Relaxed structures: Mg2SnCdSe4

The amount of Cl in Mg2SnCdSe4 was varied, by putting it in place of one Se atom (next to 4 Cd and 2 Mg) in cells of 32, 16 and 8 atoms. In each cell the atoms and the lattice relaxed.

Cl substituting for Se (next to 4 Cd and 2 Mg) in Mg2SnCdSe4 (P4/mmm), 6.25% Cl, relaxed in PBEsol (VASP):
{"group": "I4/mmm", "cell": {"a": 8.037, "c": 22.476}, "sites": [["Cd", "8h", 0.2433, 0.2433, 0.5], ["Cl", "2a", 0, 0, 0], ["Mg", "4e", 0, 0, 0.1259], ["Mg", "4e", 0, 0, 0.3779], ["Mg", "8g", 0, 0.5, 0.1221], ["Se", "2b", 0, 0, 0.5], ["Se", "4c", 0, 0.5, 0], ["Se", "4d", 0, 0.5, 0.25], ["Se", "4e", 0, 0, 0.253], ["Se", "16m", 0.246, 0.246, 0.1216], ["Sn", "8f", 0.25, 0.25, 0.25]]}

Cl substituting for Se (next to 4 Cd and 2 Mg) in Mg2SnCdSe4 (P4/mmm), 12.5% Cl, relaxed in PBEsol (VASP):
{"group": "I4/mmm", "cell": {"a": 5.69, "c": 22.54}, "sites": [["Cd", "4c", 0, 0.5, 0], ["Cl", "2a", 0, 0, 0], ["Mg", "4e", 0, 0, 0.1283], ["Mg", "4e", 0, 0, 0.3784], ["Se", "2b", 0, 0, 0.5], ["Se", "4e", 0, 0, 0.2515], ["Se", "8g", 0, 0.5, 0.1213], ["Sn", "4d", 0, 0.5, 0.25]]}

Cl substituting for Se (next to 4 Cd and 2 Mg) in Mg2SnCdSe4 (P4/mmm), 25% Cl, relaxed in PBEsol (VASP):
8
Lattice="4.0474 0 0 0 4.0474 0 0 0 11.2737" pbc="T T T"
Cd 0 0 0
Cl 2.024 2.024 0
Se 0 0 2.71
Mg 2.024 2.024 2.844
Sn 0 0 5.637
Se 2.024 2.024 5.637
Mg 2.024 2.024 8.43
Se 0 0 8.564
